Relaxed structures: Cr5MnRh6

In Cr5MnRh6, one Cr atom in 15 (site 3 of 3) was replaced by V, Fe or Cu. All runs used one cell of 36 atoms, in which the atoms and the lattice relaxed.

V substituting for Cr (site 3 of 3) in Cr5MnRh6 (Cmmm), 1 in 15, spin-polarized, not the ground state, relaxed in PBEsol (doubtful):
36
Lattice="-5.5945 -5.6376 0 5.5945 -5.6376 0 -3.7296 0 7.2252" pbc="T T T"
Cr -1.865 -9.388 0
Cr -1.865 -5.64 0
Cr -0.006 -3.743 0.003
Cr -1.865 -1.887 0
Cr 1.856 -1.879 0.012
Cr 0.003 -0.01 0.006
Rh 0.001 -9.389 1.799
Rh -1.863 -7.521 1.808
Rh 1.864 -7.518 1.806
Rh -3.729 -5.636 1.789
Rh 0 -5.638 1.773
Rh 3.728 -5.639 1.775
Rh -1.866 -3.753 1.801
Rh 1.864 -3.761 1.796
Rh -0.002 -1.886 1.807
Cr -1.851 -9.459 3.61
V -3.73 -7.497 3.613
Cr -0.008 -7.461 3.61
Mn -5.62 -5.615 3.611
Mn -1.839 -5.615 3.614
Mn 1.865 -5.632 3.613
Cr -3.73 -3.819 3.613
Cr -0.014 -3.821 3.615
Cr -1.857 -1.823 3.615
Rh -3.729 -9.399 5.429
Rh -5.596 -7.521 5.417
Rh -1.863 -7.523 5.418
Rh -3.731 -5.636 5.437
Rh -5.594 -3.753 5.424
Rh -1.866 -3.752 5.426
Rh -3.729 -1.88 5.419
Rh -7.459 -5.638 5.452
Rh 0.002 -5.639 5.451
Cr -1.859 -9.381 7.223
Cr -3.72 -7.517 7.213
Cr -1.868 -5.648 7.219

Fe substituting for Cr (site 3 of 3) in Cr5MnRh6 (Cmmm), 1 in 15, spin-polarized, not the ground state, relaxed in PBEsol (doubtful):
36
Lattice="-5.5891 -5.6237 0.0001 5.5891 -5.6237 -0.0001 -3.7262 0 7.2212" pbc="T T T"
Cr -1.863 -9.334 0
Cr -0.009 -7.515 0.015
Cr -5.576 -5.63 0.001
Cr -1.863 -5.622 0
Cr -3.713 -3.734 0.019
Cr -1.863 -1.909 0
Rh 0.001 -9.366 1.81
Rh -1.863 -7.504 1.795
Rh 1.862 -7.498 1.811
Rh -3.725 -5.631 1.781
Rh -0.001 -5.624 1.772
Rh 3.725 -5.626 1.761
Rh -1.863 -3.745 1.805
Rh 1.86 -3.747 1.757
Rh -0.001 -1.886 1.791
Cr -1.904 -9.373 3.606
Fe -3.726 -7.592 3.611
Cr -0.011 -7.424 3.614
Mn -5.613 -5.607 3.605
Mn -1.84 -5.607 3.616
Mn 1.863 -5.614 3.611
Cr -3.726 -3.805 3.611
Cr 0.041 -3.75 3.616
Cr -1.852 -1.801 3.608
Rh -5.59 -7.504 5.426
Rh -1.862 -7.51 5.43
Rh -7.451 -5.624 5.449
Rh -3.728 -5.631 5.44
Rh -5.59 -3.745 5.416
Rh -1.865 -3.743 5.411
Rh -3.726 -1.875 5.41
Rh -3.723 -9.371 5.464
Rh 0.001 -5.626 5.46
Cr -1.877 -5.63 7.22
Cr -3.739 -3.734 7.202
Cr -1.854 -1.891 7.207

Cu substituting for Cr (site 3 of 3) in Cr5MnRh6 (Cmmm), 1 in 15, spin-polarized, not the ground state, relaxed in PBEsol (doubtful):
36
Lattice="-5.5965 -5.6313 0.0003 5.5965 -5.6313 -0.0003 -3.7313 0 7.2088" pbc="T T T"
Cr -1.866 -9.348 0
Cr -0.029 -7.536 0.011
Cr -1.866 -5.637 0
Cr 1.859 -5.617 0.013
Cr -3.729 -3.754 0.022
Cr -1.866 -1.908 0
Rh 0.004 -9.379 1.807
Rh -1.855 -7.512 1.782
Rh 1.865 -7.51 1.811
Rh -3.732 -5.631 1.756
Rh 0 -5.633 1.77
Rh 3.731 -5.632 1.758
Rh -1.87 -3.75 1.795
Rh 1.864 -3.758 1.762
Rh -0.011 -1.886 1.769
Cr -1.867 -9.424 3.607
Cu -3.731 -7.51 3.604
Cr -0.003 -7.45 3.613
Mn -5.627 -5.607 3.601
Mn -1.835 -5.607 3.608
Mn 1.865 -5.629 3.604
Cr -3.731 -3.796 3.604
Cr 0.002 -3.793 3.602
Cr -1.863 -1.818 3.595
Rh -3.73 -9.39 5.447
Rh -5.608 -7.512 5.427
Rh -1.855 -7.517 5.439
Rh -7.463 -5.633 5.439
Rh -5.593 -3.75 5.414
Rh -1.869 -3.748 5.401
Rh -3.731 -1.879 5.397
Rh -3.73 -5.631 5.453
Rh 0 -5.632 5.45
Cr -3.725 -11.249 7.196
Cr -3.733 -3.754 7.187
Cr -1.837 -1.905 7.198
